Relaxed structures: TiPd6In

One point defect at a time was put into TiPd6In: In-on-Ti antisite; Ti-on-Pd antisite (next to 8 Pd and 4 Ti); Pd vacancy (next to 2 In, 8 Pd and 2 Ti). The perfect cell has 32 atoms. Its lattice was held, and the atoms relaxed.

TiPd6In (P4/mmm), relaxed in r2SCAN+D3(BJ)-ATM:
{"group": "P4/mmm", "cell": {"a": 3.938, "c": 7.86}, "sites": [["In", "1b", 0, 0, 0.5], ["Pd", "1c", 0.5, 0.5, 0], ["Pd", "1d", 0.5, 0.5, 0.5], ["Pd", "4i", 0, 0.5, 0.2391], ["Ti", "1a", 0, 0, 0]]}

A neutral In-on-Ti antisite in TiPd6In (P4/mmm), 32-atom cell, relaxed in r2SCAN:
{"group": "I4/mmm", "cell": {"a": 7.898, "c": 15.766}, "sites": [["In", "2a", 0, 0, 0], ["In", "4d", 0, 0.5, 0.25], ["In", "4e", 0, 0, 0.2488], ["Pd", "8f", 0.25, 0.25, 0.25], ["Pd", "8h", 0.2452, 0.2452, 0.5], ["Pd", "16n", 0, 0.2489, 0.3794], ["Pd", "16n", 0, 0.2554, 0.1211], ["Ti", "2b", 0, 0, 0.5], ["Ti", "4c", 0, 0.5, 0]]}

A neutral In-on-Ti antisite in TiPd6In (P4/mmm), 32-atom cell, relaxed in PBEsol:
{"group": "I4/mmm", "cell": {"a": 7.842, "c": 15.654}, "sites": [["In", "2a", 0, 0, 0], ["In", "4d", 0, 0.5, 0.25], ["In", "4e", 0, 0, 0.2488], ["Pd", "8f", 0.25, 0.25, 0.25], ["Pd", "8h", 0.2453, 0.2453, 0.5], ["Pd", "16n", 0, 0.2489, 0.3793], ["Pd", "16n", 0, 0.2553, 0.1212], ["Ti", "2b", 0, 0, 0.5], ["Ti", "4c", 0, 0.5, 0]]}

A neutral Ti-on-Pd antisite (next to 8 Pd and 4 Ti) in TiPd6In (P4/mmm), 32-atom cell, relaxed in r2SCAN:
{"group": "I4/mmm", "cell": {"a": 7.898, "c": 15.766}, "sites": [["In", "8f", 0.25, 0.25, 0.25], ["Pd", "2a", 0, 0, 0], ["Pd", "4c", 0, 0.5, 0], ["Pd", "4d", 0, 0.5, 0.25], ["Pd", "4e", 0, 0, 0.2537], ["Pd", "16n", 0, 0.248, 0.386], ["Pd", "16n", 0, 0.2502, 0.1211], ["Ti", "2b", 0, 0, 0.5], ["Ti", "8h", 0.2371, 0.2371, 0]]}

A neutral Ti-on-Pd antisite (next to 8 Pd and 4 Ti) in TiPd6In (P4/mmm), 32-atom cell, relaxed in PBEsol:
{"group": "I4/mmm", "cell": {"a": 7.842, "c": 15.654}, "sites": [["In", "8f", 0.25, 0.25, 0.25], ["Pd", "2a", 0, 0, 0], ["Pd", "4c", 0, 0.5, 0], ["Pd", "4d", 0, 0.5, 0.25], ["Pd", "4e", 0, 0, 0.2534], ["Pd", "16n", 0, 0.2482, 0.3852], ["Pd", "16n", 0, 0.2502, 0.121], ["Ti", "2b", 0, 0, 0.5], ["Ti", "8h", 0.2383, 0.2383, 0]]}

A neutral Pd vacancy (next to 2 In, 8 Pd and 2 Ti) in TiPd6In (P4/mmm), 32-atom cell, relaxed in r2SCAN:
{"group": "Imm2", "cell": {"a": 7.898, "b": 7.898, "c": 15.766}, "sites": [["In", "4c", 0.2433, 0, 0.4971], ["In", "4c", 0.2496, 0, 0.9997], ["Pd", "2a", 0, 0, 0.1278], ["Pd", "2a", 0, 0, 0.6286], ["Pd", "2a", 0, 0, 0.8712], ["Pd", "2b", 0, 0.5, 0.1351], ["Pd", "2b", 0, 0.5, 0.3657], ["Pd", "2b", 0, 0.5, 0.6333], ["Pd", "2b", 0, 0.5, 0.8688], ["Pd", "4d", 0, 0.2331, 0.2528], ["Pd", "4d", 0, 0.2461, 0.7506], ["Pd", "4d", 0, 0.2523, 0.4988], ["Pd", "4d", 0, 0.2547, 0.0003], ["Pd", "8e", 0.2476, 0.2452, 0.3696], ["Pd", "8e", 0.2489, 0.2513, 0.131], ["Ti", "4c", 0.2486, 0, 0.7498], ["Ti", "4c", 0.2498, 0, 0.2496]]}

A neutral Pd vacancy (next to 2 In, 8 Pd and 2 Ti) in TiPd6In (P4/mmm), 32-atom cell, relaxed in PBEsol:
{"group": "Imm2", "cell": {"a": 7.842, "b": 7.842, "c": 15.654}, "sites": [["In", "4c", 0.2427, 0, 0.4969], ["In", "4c", 0.2493, 0, 0.9998], ["Pd", "2a", 0, 0, 0.1286], ["Pd", "2a", 0, 0, 0.6289], ["Pd", "2a", 0, 0, 0.871], ["Pd", "2b", 0, 0.5, 0.1335], ["Pd", "2b", 0, 0.5, 0.3668], ["Pd", "2b", 0, 0.5, 0.6331], ["Pd", "2b", 0, 0.5, 0.8691], ["Pd", "4d", 0, 0.2366, 0.2524], ["Pd", "4d", 0, 0.2469, 0.7506], ["Pd", "4d", 0, 0.2525, 0.499], ["Pd", "4d", 0, 0.2543, 0.0002], ["Pd", "8e", 0.2477, 0.2458, 0.3697], ["Pd", "8e", 0.2491, 0.2511, 0.1307], ["Ti", "4c", 0.2493, 0, 0.7499], ["Ti", "4c", 0.2495, 0, 0.25]]}

A neutral Pd vacancy (next to 2 In, 8 Pd and 2 Ti) in TiPd6In (P4/mmm), 32-atom cell, relaxed in r2SCAN+D3(BJ)-ATM:
{"group": "Imm2", "cell": {"a": 7.876, "b": 7.876, "c": 15.72}, "sites": [["In", "4c", 0.2432, 0, 0.4971], ["In", "4c", 0.2497, 0, 0.9996], ["Pd", "2a", 0, 0, 0.1277], ["Pd", "2a", 0, 0, 0.6286], ["Pd", "2a", 0, 0, 0.8713], ["Pd", "2b", 0, 0.5, 0.1349], ["Pd", "2b", 0, 0.5, 0.3658], ["Pd", "2b", 0, 0.5, 0.6332], ["Pd", "2b", 0, 0.5, 0.8689], ["Pd", "4d", 0, 0.2331, 0.2529], ["Pd", "4d", 0, 0.2462, 0.7506], ["Pd", "4d", 0, 0.2521, 0.4988], ["Pd", "4d", 0, 0.2547, 0.0003], ["Pd", "8e", 0.2475, 0.2451, 0.3697], ["Pd", "8e", 0.2489, 0.2513, 0.1309], ["Ti", "4c", 0.2486, 0, 0.7498], ["Ti", "4c", 0.2496, 0, 0.2497]]}
